Relaxed structures from a DFT study of Hf on Si's site in Si3N4 (P31c)

They can include metastable forms and reference structures, such as a clean host or a free molecule. Learned potentials proposed many of the starting structures, and made any amorphous part.

A periodic cell (HfN96Si71, charge -2), relaxed in r2SCAN:
168
Lattice="0 13.4278 0 11.6288 6.7139 0 -3.8763 6.7139 -11.2395" pbc="T T T"
Si -2.274 10.548 -11.228
Si 3.659 12.861 -11.238
Si 7.551 19.647 -11.212
Si 2.524 23.571 -11.223
Si 5.444 23.958 -11.233
N 5.312 13.335 -11.052
N 4.967 18.208 -11.14
N -2.735 8.856 -11.024
N 1.256 11.316 -10.996
N -2.433 13.511 -10.974
N 1.214 15.567 -11.028
Hf 6.413 16.779 -11.024
N -2.602 17.96 -11.045
N 1.433 20.115 -11.026
N 5.075 22.27 -11.025
N 2.731 9.318 -9.702
N -1.649 11.119 -9.701
N 2.86 13.14 -9.707
N -1.14 16.038 -9.71
N 2.171 17.826 -9.697
N -1 19.798 -9.707
N 6.727 19.834 -9.692
N 6.066 24.527 -9.711
Si 1.338 12.317 -9.582
Si -1.618 12.866 -9.59
Si 6.152 12.863 -9.598
N 7.843 13.261 -9.613
N 0.018 13.434 -9.577
Si 8.133 14.947 -9.553
Si 0.34 15.134 -9.589
Si 5.262 18.792 -9.568
Si -2.493 18.908 -9.605
Si 2.294 19.563 -9.592
N 3.905 20.11 -9.558
Si 4.202 21.78 -9.595
N 6.575 15.444 -9.492
N 0.02 8.938 -8.758
N 3.91 15.708 -8.735
N 7.753 22.361 -8.736
Si 5.537 16.488 -8.541
Si -0.209 7.247 -8.429
Si 1.585 9.598 -8.438
Si -1.326 9.974 -8.438
Si 3.693 14.023 -8.44
Si -2.298 16.272 -8.431
Si 2.562 16.717 -8.407
Si 7.517 20.67 -8.427
Si 6.395 23.4 -8.441
N -2.559 8.781 -8.221
N 1.214 11.287 -8.208
N -2.453 13.438 -8.2
N 5.282 13.377 -8.194
N 1.26 15.552 -8.205
N -2.624 17.953 -8.197
N 1.43 20.159 -8.204
N 5.117 22.249 -8.207
N 4.965 18.095 -8.028
N -1.02 7.004 -6.893
N 2.163 9.04 -6.891
N -1.164 10.796 -6.904
N 6.593 10.799 -6.912
N 2.85 13.747 -6.908
N -1.683 15.715 -6.899
N 6.041 15.788 -6.892
N 6.718 20.452 -6.883
Si 2.221 7.309 -6.769
Si 0.311 11.718 -6.79
Si 8.057 11.727 -6.82
N 0.002 13.418 -6.78
N 7.746 13.432 -6.819
Si -1.632 13.987 -6.782
Si 6.112 14.064 -6.829
Si 9.077 14.535 -6.786
Si 1.319 14.551 -6.79
N 2.654 17.528 -6.848
Si 5.179 21.259 -6.785
Si 4.097 18.473 -6.67
N 3.834 20.186 -6.686
N 3.869 11.199 -5.942
N -0.026 17.898 -5.917
N 7.726 17.897 -5.912
Si -0.232 6.155 -5.607
Si 2.523 10.164 -5.626
Si 5.443 10.542 -5.638
Si 3.659 12.893 -5.64
Si -1.375 16.863 -5.638
Si 6.348 16.869 -5.617
Si 1.53 17.234 -5.594
Si 9.304 17.237 -5.635
Si 7.509 19.583 -5.617
N 1.399 6.697 -5.38
N 5.081 8.858 -5.402
N 1.238 11.312 -5.402
N 8.985 11.318 -5.436
N 5.295 13.429 -5.424
N 1.183 15.547 -5.391
N 8.955 15.553 -5.41
N 9.163 20.096 -5.409
N 5.068 18.017 -5.325
N -1.194 2.608 -4.12
N -1.045 6.403 -4.081
N 2.712 9.332 -4.103
N 6.041 11.124 -4.106
N 2.835 13.125 -4.1
N 6.583 16.054 -4.072
N 2.147 17.824 -4.063
N 9.961 17.792 -4.117
N 6.693 19.834 -4.093
Si 2.225 6.131 -3.959
Si 4.18 8.409 -3.986
Si 1.306 12.305 -3.982
Si 9.046 12.301 -4.011
Si 6.103 12.864 -4.002
N -0.026 13.414 -3.971
N 7.737 13.431 -4.016
Si 0.273 15.12 -3.975
Si 8.051 15.132 -3.985
Si 9.979 19.519 -3.995
N 3.853 6.711 -3.938
Si 5.175 19.022 -3.943
N 7.699 8.923 -3.194
N 0.007 8.938 -3.13
N 3.861 15.671 -3.136
Si 9.267 9.572 -2.853
Si 7.515 7.239 -2.822
Si -0.232 7.255 -2.797
Si 1.576 9.595 -2.824
Si 6.373 9.977 -2.841
Si 3.635 13.984 -2.819
Si 5.434 16.327 -2.807
Si 2.509 16.692 -2.8
Si 10.282 16.685 -2.821
N 8.899 11.271 -2.662
N 1.412 6.725 -2.57
N 5.097 8.818 -2.595
N 1.21 11.28 -2.603
N 5.274 13.459 -2.609
N 1.226 15.53 -2.594
N 8.999 15.543 -2.608
N 5.092 18.012 -2.562
N 9.112 20.026 -2.621
N 9.84 8.876 -1.428
N 2.758 4.051 -1.261
N 6.723 7.015 -1.277
N 2.22 9.019 -1.308
N 6.548 10.821 -1.33
Si 7.999 11.786 -1.264
N 7.706 13.493 -1.272
N 2.838 13.739 -1.272
N 10.598 13.76 -1.268
N 6.013 15.757 -1.266
N 10.472 17.497 -1.283
Si 9.964 7.21 -1.233
Si 2.253 7.292 -1.157
Si 5.192 7.832 -1.168
Si 0.321 11.694 -1.165
N -0.007 13.387 -1.178
Si 6.094 14.03 -1.183
Si 1.284 14.537 -1.169
Si 9.054 14.554 -1.174
Si 4.203 5.001 -1.143
N 3.88 6.701 -1.146
N 0.148 4.604 -0.353
N 3.889 11.183 -0.326
N 7.742 17.886 -0.315
Si 2.563 10.122 -0.02
Si 5.467 10.544 -0.002
Si 3.673 12.868 -0.007

A periodic cell (HfN96Si71, charge -4), relaxed in r2SCAN:
168
Lattice="0 13.4278 0 11.6288 6.7139 0 -3.8763 6.7139 -11.2395" pbc="T T T"
Si 3.68 12.857 -11.237
Si 2.536 23.572 -11.22
Si 5.459 23.988 -11.235
N 5.086 18.078 -11.068
N -2.679 8.895 -11.012
N 1.262 11.312 -11.003
N 5.309 13.238 -11.017
N -2.416 13.547 -10.967
N 1.227 15.569 -11.014
N -2.612 17.975 -11.012
N 1.441 20.126 -11.019
N 5.088 22.284 -11.019
N 2.733 9.333 -9.688
N -1.624 11.142 -9.722
N 2.858 13.122 -9.699
N -1.13 16.05 -9.71
N 2.195 17.829 -9.696
Si 5.21 18.987 -9.653
N -1.005 19.817 -9.694
N 6.748 19.831 -9.707
N 6.084 24.511 -9.686
Si 1.334 12.312 -9.588
Si 6.13 12.831 -9.594
Si -1.606 12.877 -9.594
N 0.029 13.441 -9.584
N 7.769 13.41 -9.581
Si 0.342 15.139 -9.58
Si 8.057 15.128 -9.6
N 6.608 15.983 -9.59
Si -2.548 19.019 -9.627
Si 2.269 19.567 -9.608
N 3.894 20.146 -9.581
Si 4.208 21.835 -9.598
N 0.021 8.955 -8.749
N 3.883 15.668 -8.714
N 7.766 22.364 -8.745
Si -2.295 16.322 -8.454
Si -0.211 7.263 -8.438
Si 1.584 9.606 -8.423
Si -1.333 9.999 -8.449
Si 3.661 13.982 -8.417
Si 5.475 16.32 -8.421
Si 2.539 16.704 -8.413
Si 7.549 20.676 -8.431
Si 6.422 23.399 -8.424
N -2.591 8.832 -8.224
N 1.228 11.294 -8.205
N -2.437 13.44 -8.196
N 5.297 13.433 -8.196
N 1.258 15.552 -8.193
N -2.672 18.004 -8.239
N 5.082 18.014 -8.219
N 1.439 20.168 -8.214
N 5.136 22.25 -8.206
N -1.008 7.036 -6.899
N 2.19 9.026 -6.893
N -1.14 10.819 -6.909
N 6.607 10.807 -6.899
N 2.84 13.744 -6.888
N -1.683 15.755 -6.939
N 2.718 17.532 -6.882
N 6.741 20.455 -6.893
Si 2.254 7.292 -6.784
Si 0.327 11.743 -6.784
Si 8.068 11.756 -6.825
N 0.009 13.435 -6.788
N 7.759 13.459 -6.811
Si -1.613 14.027 -6.773
Si 6.122 14.023 -6.785
Si 9.089 14.569 -6.807
N 6.037 15.755 -6.845
Si 4.198 18.442 -6.793
N 3.886 20.147 -6.773
Si 5.207 21.264 -6.783
Si 1.307 14.585 -6.723
N 3.882 11.185 -5.983
N 7.777 17.922 -5.963
N -0.001 17.931 -5.938
Si -0.217 6.176 -5.616
Si 2.531 10.168 -5.627
Si 5.453 10.555 -5.624
Si 3.658 12.873 -5.622
Si -1.367 16.88 -5.643
Si 6.426 16.897 -5.619
Si 1.551 17.234 -5.606
Si 9.35 17.276 -5.623
Si 7.562 19.605 -5.616
N 9.013 11.383 -5.466
N 1.433 6.703 -5.392
N 5.095 8.856 -5.403
N 1.247 11.311 -5.403
N 5.298 13.403 -5.419
N 1.128 15.597 -5.377
N 9.007 15.581 -5.42
N 5.146 18.057 -5.403
N 9.197 20.116 -5.402
N -1.304 2.613 -4.194
N -1.03 6.434 -4.092
N 2.73 9.335 -4.106
N 6.024 11.146 -4.089
N 2.889 13.056 -4.105
N 6.718 16.147 -4.077
N 2.207 17.83 -4.085
N 9.954 17.839 -4.084
N 6.757 19.848 -4.09
Si 2.259 6.13 -3.969
N 3.892 6.717 -3.971
Si 4.199 8.421 -3.977
Si 1.32 12.34 -3.975
Si 9.039 12.346 -4.028
Si 6.076 12.895 -3.954
N 0.013 13.451 -3.962
N 7.724 13.478 -4.027
Si 8.113 15.149 -3.998
Si 5.233 19.046 -3.976
Si 10.028 19.599 -3.941
Si 0.22 15.23 -3.7
N 7.666 8.96 -3.226
N 4.108 15.746 -3.244
N 0.026 8.949 -3.143
N 1.868 15.164 -2.875
Si 2.707 16.665 -2.884
Si -0.213 7.269 -2.803
Si 7.572 7.296 -2.802
Si 1.592 9.612 -2.824
Si 9.266 9.592 -2.781
Si 6.38 10.002 -2.827
Si 3.474 14.145 -2.828
Si 5.592 16.38 -2.8
Si 10.305 16.703 -2.813
N 8.871 11.359 -2.679
N 1.443 6.747 -2.584
N 5.089 8.843 -2.577
N 1.222 11.277 -2.607
N 5.243 13.497 -2.598
N 9.032 15.537 -2.605
N 5.187 18.064 -2.57
N 9.194 20.191 -2.572
N -0.179 2.222 -2.048
N 2.82 4.032 -1.311
N 6.744 7.032 -1.268
N 2.229 9.042 -1.299
N 6.574 10.82 -1.295
N 10.62 13.775 -1.266
Si 1.163 14.647 -1.292
N 6.096 15.755 -1.26
N 10.496 17.467 -1.268
Si 4.236 5.009 -1.171
N 3.897 6.71 -1.156
Si 2.271 7.314 -1.157
Si 5.214 7.842 -1.163
Si 0.337 11.697 -1.162
Si 8.065 11.739 -1.197
N 7.736 13.459 -1.201
N 2.845 13.77 -1.218
Si 6.097 14.009 -1.203
Si 9.067 14.556 -1.17
Si 10.07 7.415 -1.092
N 0.028 13.32 -1.118
N 0.215 4.644 -0.426
Hf 10.394 9.845 -0.436
N 3.897 11.198 -0.297
N 7.743 17.878 -0.319
Si 1.634 3.844 -0.03
Si 2.56 10.156 -0.004
Si 5.464 10.549 -0.001
Si 3.657 12.906 -0.02
Si 11.465 12.917 0.001

A periodic cell (HfN96Si71, charge -3, atomic moments summing to 0.5 μB), relaxed in r2SCAN:
168
Lattice="0 13.4278 0 11.6288 6.7139 0 -3.8763 6.7139 -11.2395" pbc="T T T"
Si -2.303 10.548 -11.229
Si 1.608 17.247 -11.234
Si 7.546 19.634 -11.227
Si 2.514 23.566 -11.235
Si 5.458 24.029 -11.199
N -2.727 8.85 -11.057
N 5.294 13.257 -11.135
N 1.243 11.308 -11.011
N -2.441 13.517 -10.977
N 1.223 15.557 -11.027
Hf 6.504 16.698 -10.986
N -2.58 17.957 -11.044
N 5.04 18.167 -11.039
N 1.443 20.112 -11.028
N 5.079 22.309 -11.017
N 2.707 9.333 -9.702
N -1.638 11.127 -9.715
N 2.851 13.13 -9.716
N -1.132 16.036 -9.711
N 2.182 17.83 -9.692
N -0.949 19.762 -9.701
N 6.719 19.841 -9.696
N 6.089 24.612 -9.706
Si 1.332 12.311 -9.596
Si -1.62 12.866 -9.602
Si 6.186 13.159 -9.608
N 7.937 13.299 -9.613
N 0.016 13.434 -9.584
N 6.361 15.008 -9.568
Si 8.068 15.04 -9.56
Si 0.346 15.132 -9.587
Si -2.467 18.915 -9.6
Si 5.185 18.963 -9.555
Si 2.273 19.568 -9.587
N 3.877 20.174 -9.563
Si 4.195 21.849 -9.595
N -0.002 8.939 -8.749
N 3.901 15.673 -8.717
N 7.747 22.382 -8.743
Si 5.586 16.391 -8.596
Si 6.393 23.465 -8.47
Si -0.212 7.245 -8.428
Si 1.564 9.602 -8.435
Si -1.356 9.981 -8.444
Si 3.679 13.986 -8.417
Si -2.298 16.279 -8.436
Si 2.582 16.706 -8.405
Si 7.519 20.696 -8.437
N -2.598 8.807 -8.207
N 1.205 11.289 -8.213
N -2.458 13.449 -8.215
N 1.258 15.554 -8.202
N -2.605 17.956 -8.186
N 1.432 20.168 -8.197
N 5.121 22.281 -8.208
N 5.219 13.281 -8.118
N 4.926 18.079 -8.127
N -1.029 7.002 -6.895
N 2.162 9.042 -6.892
N -1.167 10.801 -6.908
N 6.608 10.791 -6.897
N 2.823 13.726 -6.892
N -1.685 15.716 -6.901
N 6.059 15.762 -6.918
N 2.663 17.53 -6.853
N 6.716 20.456 -6.899
Si 2.23 7.312 -6.767
Si 0.307 11.72 -6.793
Si 8.063 11.726 -6.816
N -0.007 13.419 -6.787
N 7.734 13.423 -6.805
Si -1.637 13.988 -6.794
Si 6.088 14.032 -6.824
Si 9.058 14.531 -6.798
Si 1.311 14.551 -6.79
Si 5.184 21.278 -6.794
Si 4.119 18.468 -6.732
N 3.847 20.189 -6.706
N 3.878 11.19 -5.925
N -0.022 17.898 -5.92
N 7.73 17.891 -5.923
Si -0.236 6.155 -5.609
Si 2.526 10.164 -5.624
Si 5.458 10.541 -5.632
Si 3.658 12.885 -5.633
Si -1.373 16.862 -5.637
Si 6.356 16.855 -5.647
Si 1.538 17.235 -5.599
Si 9.306 17.228 -5.641
Si 7.507 19.577 -5.635
N 1.402 6.694 -5.384
N 5.087 8.857 -5.398
N 1.238 11.31 -5.405
N 8.988 11.317 -5.419
N 5.289 13.432 -5.392
N 1.181 15.55 -5.395
N 8.958 15.544 -5.41
N 5.083 18.019 -5.373
N 9.16 20.089 -5.427
N -1.189 2.604 -4.123
N -1.04 6.4 -4.077
N 2.713 9.324 -4.103
N 6.055 11.116 -4.092
N 2.839 13.113 -4.09
N 6.582 16.046 -4.091
N 2.155 17.819 -4.065
N 9.963 17.784 -4.125
N 6.689 19.834 -4.112
Si 2.228 6.127 -3.962
Si 4.187 8.408 -3.983
Si 1.306 12.299 -3.979
Si 9.053 12.291 -3.985
Si 6.112 12.854 -3.989
N -0.026 13.407 -3.985
N 7.745 13.424 -3.991
Si 0.275 15.114 -3.979
Si 8.055 15.126 -3.987
Si 5.175 19.011 -3.971
Si 9.979 19.512 -4.015
N 3.858 6.708 -3.949
N 7.717 8.921 -3.182
N 0.005 8.938 -3.132
N 3.865 15.657 -3.138
Si 7.515 7.232 -2.833
Si -0.233 7.256 -2.795
Si 1.575 9.59 -2.824
Si 9.293 9.562 -2.832
Si 6.399 9.978 -2.822
Si 3.645 13.97 -2.813
Si 5.438 16.314 -2.818
Si 2.511 16.68 -2.799
Si 10.28 16.689 -2.815
N 9.107 20.019 -2.653
N 1.414 6.729 -2.576
N 5.107 8.825 -2.593
N 1.213 11.272 -2.603
N 8.932 11.265 -2.622
N 5.287 13.442 -2.596
N 1.238 15.508 -2.608
N 8.992 15.546 -2.607
N 5.086 18 -2.586
N 9.889 8.848 -1.435
N 2.754 4.045 -1.267
N 6.71 6.997 -1.296
Si 9.965 7.185 -1.259
N 2.226 9.015 -1.311
N 6.598 10.805 -1.296
N 2.848 13.718 -1.273
N 10.598 13.779 -1.263
N 6.025 15.739 -1.276
N 10.477 17.496 -1.283
Si 4.194 4.994 -1.16
N 3.876 6.697 -1.156
Si 2.251 7.289 -1.158
Si 5.194 7.825 -1.172
Si 0.326 11.684 -1.155
Si 8.068 11.755 -1.187
N -0.002 13.37 -1.193
N 7.74 13.467 -1.22
Si 6.119 14.01 -1.179
Si 1.288 14.518 -1.176
Si 9.059 14.579 -1.157
N 0.147 4.621 -0.421
N 3.912 11.17 -0.34
N 7.724 17.869 -0.331
Si 7.525 6.126 -0.014
Si 2.576 10.119 -0.023
Si 3.687 12.854 -0.01

A periodic cell (HfN96Si71, charge -1, atomic moments summing to 0.5 μB), relaxed in r2SCAN:
168
Lattice="0 13.4278 0 11.6288 6.7139 0 -3.8763 6.7139 -11.2395" pbc="T T T"
Si 2.528 23.584 -11.235
N -2.78 8.919 -11.053
N 1.259 11.325 -11.016
N 5.286 13.397 -11.027
N -2.431 13.527 -10.975
N 1.21 15.57 -11.028
N -2.618 18.009 -11.034
N 5.035 18.051 -11.005
N 1.425 20.122 -11.021
N 5.073 22.277 -11.027
N 2.725 9.347 -9.702
N -1.653 11.132 -9.711
N 2.854 13.132 -9.709
N -1.147 16.06 -9.723
N 2.175 17.83 -9.707
N -1.029 19.839 -9.714
N 6.728 19.824 -9.716
N 6.057 24.538 -9.716
Si 1.326 12.317 -9.593
Si -1.618 12.874 -9.594
Si 6.115 12.851 -9.604
N 0.014 13.441 -9.586
N 7.758 13.39 -9.598
Si 0.322 15.14 -9.6
Si 8.036 15.091 -9.561
Si -2.555 19.005 -9.614
Si 5.178 19.009 -9.612
Si 2.248 19.566 -9.595
N 3.869 20.158 -9.577
Si 4.189 21.846 -9.596
N 6.664 16.032 -9.37
N 0.02 8.955 -8.76
N 7.745 22.371 -8.759
N 3.878 15.675 -8.709
Si -2.312 16.31 -8.465
Si -0.226 7.272 -8.432
Si 1.58 9.613 -8.433
Si -1.335 9.983 -8.445
Si 3.662 13.983 -8.426
Si 2.527 16.71 -8.426
Si 7.526 20.681 -8.438
Si 6.399 23.413 -8.441
Si 5.436 16.338 -8.311
N -2.557 8.777 -8.234
N 1.212 11.299 -8.211
N -2.459 13.441 -8.206
N 5.295 13.435 -8.2
N 1.247 15.549 -8.211
N -2.667 17.996 -8.227
N 5.063 18.032 -8.185
N 1.417 20.164 -8.21
N 5.121 22.259 -8.212
N -1.018 7.016 -6.892
N 2.179 9.033 -6.9
N -1.162 10.803 -6.909
N 6.59 10.807 -6.908
N 2.843 13.727 -6.897
N -1.689 15.74 -6.944
N 2.71 17.534 -6.892
N 6.721 20.445 -6.903
Si 2.239 7.299 -6.787
Si 0.307 11.729 -6.791
Si 8.058 11.734 -6.813
N -0.005 13.431 -6.784
N 7.745 13.436 -6.798
Si -1.637 14.007 -6.788
Si 6.108 14.006 -6.771
Si 9.079 14.542 -6.795
Si 1.317 14.551 -6.79
N 5.967 15.728 -6.77
Si 4.177 18.457 -6.773
N 3.867 20.156 -6.77
Si 5.192 21.266 -6.79
N 0.015 17.918 -5.972
N 3.868 11.188 -5.938
N 7.739 17.888 -5.927
Si -1.341 16.891 -5.703
Si -0.212 6.165 -5.621
Si 2.518 10.158 -5.626
Si 5.443 10.541 -5.629
Si 3.646 12.873 -5.617
Si 6.379 16.869 -5.571
Si 1.571 17.249 -5.623
Si 9.319 17.237 -5.635
Si 7.521 19.58 -5.627
N 1.424 6.701 -5.394
N 5.082 8.852 -5.408
N 1.241 11.32 -5.407
N 9.006 11.329 -5.439
N 5.292 13.38 -5.394
N 1.215 15.562 -5.406
N 8.952 15.552 -5.412
N 5.101 18.032 -5.385
N 9.166 20.107 -5.409
N -1.175 16.052 -4.213
N -1.023 6.397 -4.087
N 2.713 9.326 -4.106
N 6.053 11.11 -4.094
N 2.837 13.124 -4.084
N 2.175 17.828 -4.086
N 9.966 17.795 -4.118
N 6.706 19.825 -4.105
Si 2.242 6.135 -3.969
N 3.869 6.712 -3.968
Si 4.184 8.411 -3.987
Si 1.3 12.311 -3.979
Si 9.066 12.304 -3.997
Si 6.115 12.84 -3.972
N -0.025 13.427 -3.978
N 7.746 13.425 -3.99
Si 0.283 15.134 -3.995
Si 8.064 15.125 -3.98
N 6.604 16.057 -4.049
Si 5.186 19.022 -3.975
Si 9.976 19.527 -3.979
N 7.687 8.908 -3.244
N 0.007 8.94 -3.138
N 3.883 15.667 -3.142
Si 9.249 9.58 -3.001
Si 7.537 7.22 -2.825
Si -0.218 7.259 -2.807
Si 1.577 9.596 -2.829
Si 6.384 9.965 -2.835
Si 3.647 13.986 -2.81
Si 5.449 16.321 -2.794
Si 2.528 16.693 -2.82
Si 10.284 16.686 -2.824
N 1.429 6.739 -2.581
N 5.092 8.829 -2.593
N 1.213 11.277 -2.609
N 8.927 11.265 -2.638
N 5.289 13.447 -2.589
N 1.237 15.542 -2.612
N 9.002 15.534 -2.602
N 5.107 18.012 -2.589
N 9.117 19.994 -2.585
N 9.908 8.858 -1.66
N 2.786 4.057 -1.287
N 6.721 7.027 -1.286
N 2.209 9.038 -1.302
N 6.589 10.786 -1.304
N 2.845 13.769 -1.265
N 10.604 13.766 -1.276
N 6.048 15.74 -1.263
N 10.48 17.495 -1.284
Si 4.216 5.016 -1.17
N 3.882 6.712 -1.161
Si 2.259 7.31 -1.16
Si 10.013 7.254 -1.192
Si 5.193 7.841 -1.173
Si 0.325 11.699 -1.179
Si 8.062 11.71 -1.173
N 0.02 13.381 -1.195
N 7.748 13.427 -1.194
Si 6.123 14.005 -1.169
Si 9.062 14.549 -1.173
Si 1.284 14.552 -1.176
N 0.188 4.641 -0.451
N 3.886 11.202 -0.328
N 7.749 17.899 -0.323
Hf 10.426 9.926 -0.071
Si 1.628 3.874 -0.018
Si 7.529 6.161 -0.01
Si 2.545 10.156 -0.02
Si 5.457 10.542 -0.011
Si 3.657 12.888 -0.004
Si 11.448 12.936 -0.006
Si 9.323 17.25 -0.011

A periodic cell (HfN96Si71, charge -2), relaxed in r2SCAN:
168
Lattice="0 13.4278 0 11.6288 6.7139 0 -3.8763 6.7139 -11.2395" pbc="T T T"
Si 7.577 19.644 -11.236
Si 2.517 23.572 -11.224
N -2.684 8.925 -11.054
N 1.254 11.318 -11.006
N 5.272 13.326 -10.974
N -2.429 13.536 -10.959
N 1.214 15.566 -11.017
N -2.622 17.993 -11.024
N 5.027 18.052 -10.999
N 1.43 20.11 -11.013
N 5.07 22.27 -11.021
N 2.72 9.337 -9.691
N -1.644 11.135 -9.706
N 2.852 13.122 -9.7
Si 7.942 15.058 -9.676
N -1.145 16.052 -9.713
N 2.174 17.825 -9.695
N -1.028 19.82 -9.712
N 6.73 19.815 -9.704
N 6.04 24.501 -9.691
Si 1.325 12.311 -9.583
Si 6.099 12.805 -9.562
Si -1.617 12.87 -9.579
N 7.739 13.339 -9.559
N 0.015 13.439 -9.575
Si 0.327 15.137 -9.591
Si -2.558 18.99 -9.603
Si 5.175 19.002 -9.604
Si 2.247 19.561 -9.583
N 3.866 20.154 -9.568
Si 4.186 21.84 -9.589
N 6.729 16.178 -9.297
N 0.014 8.951 -8.758
N 3.893 15.672 -8.702
N 7.747 22.353 -8.742
Si -1.372 9.953 -8.455
Si -2.309 16.295 -8.451
Si -0.244 7.271 -8.431
Si 1.57 9.608 -8.426
Si 3.664 13.98 -8.422
Si 2.538 16.704 -8.417
Si 7.528 20.663 -8.42
Si 6.399 23.387 -8.424
N -2.577 8.728 -8.289
Si 5.451 16.358 -8.295
N 1.212 11.294 -8.201
N -2.457 13.431 -8.188
N 5.289 13.424 -8.171
N 1.254 15.543 -8.203
N -2.662 17.978 -8.214
N 5.036 18.043 -8.17
N 1.407 20.163 -8.204
N 5.118 22.24 -8.199
N -1.029 7.013 -6.888
N 2.171 9.03 -6.892
N -1.173 10.786 -6.914
N 6.591 10.794 -6.897
N 2.842 13.725 -6.891
N -1.684 15.73 -6.931
N 2.706 17.527 -6.88
N 6.72 20.437 -6.884
Si 2.228 7.298 -6.781
Si 0.295 11.716 -6.787
Si 8.056 11.73 -6.809
N -0.006 13.421 -6.778
N 7.736 13.428 -6.785
Si -1.639 13.996 -6.765
Si 6.104 14.009 -6.755
Si 1.314 14.544 -6.782
Si 9.061 14.547 -6.825
Si 4.167 18.459 -6.754
N 3.855 20.157 -6.752
Si 5.189 21.254 -6.773
N 5.947 15.729 -6.745
N 0.012 17.919 -5.967
N 3.865 11.182 -5.933
N 7.737 17.893 -5.912
Si -1.34 16.888 -5.695
Si -0.22 6.168 -5.617
Si 2.511 10.155 -5.619
Si 5.44 10.536 -5.62
Si 3.644 12.869 -5.613
Si 6.38 16.874 -5.558
Si 1.564 17.243 -5.616
Si 9.319 17.242 -5.624
Si 7.529 19.584 -5.598
N 1.418 6.702 -5.384
N 5.077 8.849 -5.397
N 1.235 11.315 -5.4
N 9.006 11.328 -5.437
N 5.287 13.377 -5.382
N 1.207 15.559 -5.4
N 8.945 15.553 -5.422
N 5.102 18.039 -5.371
N 9.174 20.103 -5.383
N -1.175 16.055 -4.204
N -1.026 6.399 -4.081
N 2.71 9.322 -4.099
N 6.047 11.108 -4.087
N 2.839 13.117 -4.08
N 2.175 17.828 -4.085
N 9.964 17.799 -4.103
N 6.717 19.831 -4.079
Si 2.241 6.133 -3.961
N 3.869 6.71 -3.955
Si 4.182 8.409 -3.974
Si 1.295 12.311 -3.971
Si 9.059 12.311 -4
Si 6.118 12.837 -3.967
N -0.021 13.427 -3.971
N 7.743 13.431 -3.993
Si 0.28 15.129 -3.98
Si 8.068 15.127 -3.984
N 6.609 16.061 -4.038
Si 5.2 19.031 -3.96
Si 9.965 19.546 -3.908
N 7.673 8.908 -3.25
N 0.006 8.937 -3.13
N 3.891 15.667 -3.148
Si 9.23 9.589 -3.006
Si 7.59 7.214 -2.791
Si -0.219 7.257 -2.799
Si 1.574 9.593 -2.82
Si 6.382 9.96 -2.829
Si 3.658 13.983 -2.814
Si 5.454 16.322 -2.785
Si 2.536 16.693 -2.82
Si 10.284 16.69 -2.813
N 8.901 11.278 -2.652
N 1.43 6.738 -2.572
N 5.084 8.834 -2.579
N 1.214 11.271 -2.604
N 5.297 13.443 -2.585
N 1.252 15.54 -2.612
N 9.006 15.528 -2.6
N 5.12 18.012 -2.579
N 9.15 20.03 -2.521
N 9.864 8.926 -1.65
N 2.8 4.066 -1.295
N 6.725 7.028 -1.269
N 2.21 9.032 -1.294
N 6.584 10.784 -1.297
N 2.877 13.764 -1.268
N 10.605 13.764 -1.266
N 6.038 15.73 -1.252
N 10.485 17.485 -1.269
Si 4.225 5.019 -1.166
N 3.888 6.714 -1.151
Si 5.201 7.839 -1.164
Si 0.325 11.706 -1.174
Si 8.063 11.705 -1.172
N 0.076 13.382 -1.186
N 7.747 13.424 -1.189
Si 6.123 13.997 -1.163
Si 9.061 14.545 -1.167
Si 1.325 14.555 -1.169
Si 2.262 7.305 -1.149
Si 10.154 7.447 -0.892
N 0.218 4.648 -0.46
N 3.886 11.192 -0.32
N 7.736 17.877 -0.321
Hf 10.452 9.942 -0.051
Si 1.652 3.873 -0.017
Si 7.533 6.142 -0.008
Si 2.542 10.149 -0.011
Si 5.458 10.537 -0.002
Si 3.661 12.878 0
Si 9.317 17.248 -0.004
